Relaxed structures: Cu3SbS4

In Cu3SbS4, a fraction x of the Cu atoms was replaced by Li. Every composition used one cell of 8 atoms with 3 of these sites, and the atoms and the lattice relaxed.

Cu3SbS4 (I-42m), relaxed in HSEsol (our DFT code):
{"group": "I-42m", "cell": {"a": 5.334, "c": 10.66}, "sites": [["Cu", "2a", 0, 0, 0], ["Cu", "4d", 0, 0.5, 0.25], ["S", "8i", 0.2439, 0.2439, 0.8704], ["Sb", "2b", 0, 0, 0.5]]}

Cu3SbS4 (I-42m), relaxed in BLYP (SIESTA):
{"group": "I-42m", "cell": {"a": 5.596, "c": 11.182}, "sites": [["Cu", "2a", 0, 0, 0], ["Cu", "4d", 0, 0.5, 0.25], ["S", "8i", 0.2327, 0.2327, 0.8664], ["Sb", "2b", 0, 0, 0.5]]}

LiCu2SbS4 (I-42m), relaxed in vdW-DF3-opt1 (Quantum ESPRESSO):
{"group": "I-42m", "cell": {"a": 5.445, "c": 10.681}, "sites": [["Cu", "4d", 0, 0.5, 0.25], ["Li", "2a", 0, 0, 0], ["S", "8i", 0.248, 0.248, 0.8635], ["Sb", "2b", 0, 0, 0.5]]}

LiCu2SbS4 (I-42m), relaxed in r2SCAN+D4 (our DFT code):
{"group": "I-42m", "cell": {"a": 5.458, "c": 10.63}, "sites": [["Cu", "4d", 0, 0.5, 0.25], ["Li", "2a", 0, 0, 0], ["S", "8i", 0.2484, 0.2484, 0.3651], ["Sb", "2b", 0, 0, 0.5]]}

LiCu2SbS4 (I-42m), relaxed in HSEsol (our DFT code):
{"group": "I-42m", "cell": {"a": 5.479, "c": 10.488}, "sites": [["Cu", "4d", 0, 0.5, 0.25], ["Li", "2a", 0, 0, 0], ["S", "8i", 0.2449, 0.2449, 0.3669], ["Sb", "2b", 0, 0, 0.5]]}

LiCu2SbS4 (I-42m), relaxed in BLYP (SIESTA):
{"group": "I-42m", "cell": {"a": 5.676, "c": 11.153}, "sites": [["Cu", "4d", 0, 0.5, 0.25], ["Li", "2a", 0, 0, 0], ["S", "8i", 0.2492, 0.2492, 0.8641], ["Sb", "2b", 0, 0, 0.5]]}

Li2CuSbS4 (I-4), relaxed in PBEsol (our DFT code):
{"group": "I-4", "cell": {"a": 5.564, "c": 10.596}, "sites": [["Cu", "2c", 0, 0.5, 0.25], ["Li", "2a", 0, 0, 0], ["Li", "2d", 0, 0.5, 0.75], ["S", "8g", 0.2348, 0.2552, 0.3678], ["Sb", "2b", 0, 0, 0.5]]}

Li3SbS4 (I-42m), relaxed in vdW-DF3-opt1 (Quantum ESPRESSO):
{"group": "I-42m", "cell": {"a": 5.613, "c": 10.806}, "sites": [["Li", "2a", 0, 0, 0], ["Li", "4d", 0, 0.5, 0.25], ["S", "8i", 0.2427, 0.2427, 0.3725], ["Sb", "2b", 0, 0, 0.5]]}

Li3SbS4 (I-42m), relaxed in r2SCAN+D4 (our DFT code):
{"group": "I-42m", "cell": {"a": 5.62, "c": 10.858}, "sites": [["Li", "2a", 0, 0, 0], ["Li", "4d", 0, 0.5, 0.25], ["S", "8i", 0.2401, 0.2401, 0.3742], ["Sb", "2b", 0, 0, 0.5]]}

Li3SbS4 (I-42m), relaxed in BLYP (SIESTA):
{"group": "I-42m", "cell": {"a": 5.811, "c": 11.244}, "sites": [["Li", "2a", 0, 0, 0], ["Li", "4d", 0, 0.5, 0.25], ["S", "8i", 0.2416, 0.2416, 0.3727], ["Sb", "2b", 0, 0, 0.5]]}
